Relaxed structures: SrMgAgZn

Films of SrMgAgZn with (11-20) faces were cut to different thicknesses. Each has the bulk's composition, and bare surfaces. The in-plane lattice was held at the bulk's, and all atoms relaxed.

SrMgAgZn (R3m), relaxed in r2SCAN (VASP):
{"group": "R3m", "cell": {"a": 4.689, "c": 16.357}, "sites": [["Ag", "3a", 0, 0, 0.1937], ["Mg", "3a", 0, 0, 0.5024], ["Sr", "3a", 0, 0, 0], ["Zn", "3a", 0, 0, 0.8043]]}

SrMgAgZn (R3m), relaxed in PBEsol (VASP):
{"group": "R3m", "cell": {"a": 4.665, "c": 15.981}, "sites": [["Ag", "3a", 0, 0, 0.8045], ["Mg", "3a", 0, 0, 0.4972], ["Sr", "3a", 0, 0, 0.0003], ["Zn", "3a", 0, 0, 0.1976]]}

The (11-20) surface of SrMgAgZn (R3m), 4.7 Å film, relaxed in r2SCAN (VASP):
8
Lattice="7.6835 -0.0741 0 -1.9063 5.7814 0 0 0 15.3329" pbc="T T F"
Mg -0.951 2.912 6.325
Ag 5.088 0.506 6.634
Sr 2.885 2.834 6.749
Zn 0.695 5.195 6.653
Sr 5.774 5.688 8.584
Zn 5.49 2.267 8.68
Ag 0.293 3.434 8.699
Mg 3.844 -0.016 9.008

The (11-20) surface of SrMgAgZn (R3m), 4.7 Å film, relaxed in PBEsol (VASP):
8
Lattice="7.576 -0.0052 0 -1.8288 5.6829 0 0 0 15.3329" pbc="T T F"
Mg -0.904 2.838 6.309
Ag 5.032 0.529 6.646
Zn 0.713 5.154 6.644
Sr 2.871 2.832 6.754
Sr 5.744 5.67 8.579
Zn 5.415 2.31 8.689
Ag 0.329 3.373 8.687
Mg 1.969 5.677 9.024

The (11-20) surface of SrMgAgZn (R3m), 7.0 Å film, relaxed in r2SCAN (VASP):
12
Lattice="7.6835 -0.0741 0 -1.9063 5.7814 0 0 0 17.6657" pbc="T T F"
Mg -0.927 2.854 6.442
Zn 0.661 5.161 6.549
Ag 5.105 0.535 6.564
Sr 2.91 2.846 6.622
Sr 7.659 -0.068 8.833
Mg 3.824 0.003 8.833
Zn 5.377 2.332 8.833
Ag 0.386 3.425 8.833
Sr 2.91 2.846 11.044
Ag 5.105 0.535 11.101
Zn 0.661 5.161 11.116
Mg -0.927 2.854 11.223

The (11-20) surface of SrMgAgZn (R3m), 7.0 Å film, relaxed in PBEsol (VASP):
12
Lattice="7.576 -0.0052 0 -1.8288 5.6829 0 0 0 17.6657" pbc="T T F"
Mg -0.872 2.786 6.432
Zn 0.665 5.135 6.54
Ag 5.053 0.556 6.576
Sr 2.896 2.852 6.649
Mg 3.764 0.023 8.833
Zn 5.323 2.339 8.833
Ag 0.416 3.362 8.833
Sr 5.722 5.673 8.833
Sr 2.896 2.852 11.017
Ag 5.053 0.556 11.09
Zn 0.665 5.135 11.126
Mg -0.872 2.786 11.233

The (11-20) surface of SrMgAgZn (R3m), 9.3 Å film, relaxed in r2SCAN (VASP):
16
Lattice="7.6835 -0.0741 0 -1.9063 5.7814 0 0 0 19.9986" pbc="T T F"
Mg -0.898 2.857 6.408
Ag 5.057 0.553 6.617
Sr 2.898 2.859 6.586
Zn 0.694 5.172 6.559
Zn 5.367 2.28 8.752
Ag 0.39 3.445 8.771
Sr 5.766 5.701 8.81
Mg 1.936 5.735 8.943
Mg 6.731 2.807 11.056
Ag 5.185 0.517 11.228
Sr 2.878 2.847 11.189
Zn 0.572 5.208 11.247
Sr 0.01 0.005 13.413
Zn 5.489 2.244 13.439
Ag 0.262 3.481 13.381
Mg 1.991 5.71 13.591

The (11-20) surface of SrMgAgZn (R3m), 9.3 Å film, relaxed in PBEsol (VASP):
16
Lattice="7.576 -0.0052 0 -1.8288 5.6829 0 0 0 19.9986" pbc="T T F"
Mg -0.853 2.79 6.395
Ag 5.012 0.568 6.625
Sr 2.884 2.859 6.613
Zn 0.707 5.146 6.56
Zn 5.303 2.305 8.756
Ag 0.419 3.385 8.765
Sr 5.734 5.669 8.812
Mg 1.964 5.662 8.946
Mg 6.667 2.817 11.053
Ag 5.121 0.541 11.233
Sr 2.86 2.83 11.187
Zn 0.6 5.149 11.243
Sr 0.011 0.02 13.386
Zn 5.409 2.302 13.438
Ag 0.309 3.412 13.374
Mg 2.02 5.629 13.603
